Relaxed structures: Pt2In3Al

In Pt2In3Al, every Pt atom was replaced by Ni, Pd or Au. Each began in the structure of Pt2In3Al, and the atoms and the lattice relaxed within its symmetry.

Ni2In3Al (Cmmm), held on the lattice of Pt2In3Al, relaxed in PBEsol (VASP):
{"group": "Cmmm", "cell": {"a": 8.858, "b": 12.539, "c": 4.426}, "sites": [["Al", "4i", 0, 0.3799, 0], ["In", "4i", 0, 0.1293, 0], ["In", "8q", 0.2425, 0.3756, 0.5], ["Ni", "4g", 0.2315, 0.5, 0], ["Ni", "4j", 0, 0.2544, 0.5]]}
